Computed properties of CoPt2Zn (P4mm)

CoPt2Zn was built from CoNi2Zn (P4mm) by replacing Ni by Pt.

Method
PBEsol: plane-wave DFT (our DFT code), gave the structure
HSE06: hybrid DFT (our DFT code), relaxed for itself
MACE-MPA-0: machine-learned potential, relaxed for itself

Computing times, on virtual CPUs of a shared AMD EPYC server
Method | k-points | One run
PBEsol (our DFT code) | 14×14×5 | 52 s on 1 CPU
MVS (VASP) | 14×14×5 | not given
r2SCAN (GPAW) | 14×14×5 | not given
HSE06 (our DFT code) | 11×11×4 | 64 s on 6 CPUs
MACE-MPA-0 | n/a | under 1 s on 1 CPU
PBEsol+DMFT (w2dynamics) | 22×22×8 | not given
One run is the wall time to compute the 4-atom cell from scratch, at fixed geometry with those k-points, plus any analysis of its bands, orbitals and charges, which differs between methods. DMFT's k-points and times are for primitive cells, which can have fewer atoms, and one run covers its bands and all the iterations of its loop.

HSE06 tends to make a metal's bands too wide and its moments too large, so a GGA is often nearer to measurement. The density of states is a broadened average over interpolated bands, and can be 20% or more from the value at the Fermi level itself. Bulk CoPt2Zn was computed with parallel spins. At its relaxed geometry under PBEsol, one antiparallel start ends within 15 meV per magnetic atom, so the true order is left open.

Structure
The crystal is tetragonal (P4mm). Its primitive cell in JSON:
{"lattice_angstrom": [[2.7246, 0.0, 0.0], [0.0, 2.7246, 0.0], [0.0, 0.0, 7.2374]], "species": ["Co", "Pt", "Pt", "Zn"], "fractional": [[0.0, 0.0, 0.9812], [0.0, 0.0, 0.5005], [0.5, 0.5, 0.2138], [0.5, 0.5, 0.7502]]}

Properties
Property | Method and value
Formation energy (eV/atom) | PBEsol gives −0.161, HSE06 gives −0.368, MACE-MPA-0 gives −0.168
Spin moment per atom (μB) | PBEsol gives 0.46, HSE06 gives 0.57
Volume per atom (Å³) | PBEsol gives 13.43, HSE06 gives 14.38, MACE-MPA-0 gives 14.05
Bulk modulus (GPa) | MACE-MPA-0 gives 190
Density of states at E_F (states/eV per atom) | PBEsol gives 0.72, HSE06 gives 0.30
Highest phonon at Γ (cm⁻¹) | PBEsol gives 254, MACE-MPA-0 gives 218

It has no band gap in PBEsol, and the states at the Fermi level are mainly Co d and Pt d. It has none in HSE06 either. Dynamical mean-field theory (PBEsol+DMFT in w2dynamics; U = 7.3 eV and J = 0.88 eV on Co d) describes the paramagnet at 600 K. Such results depend on U and J. The paramagnet is a metal whose quasiparticles are damped, so its mass enhancement is rough. It has a mass enhancement of 3.2 and unscreened d moments of up to 1.2 μB.

Stability
At 0 K, PBEsol finds no imaginary vibration at the zone centre.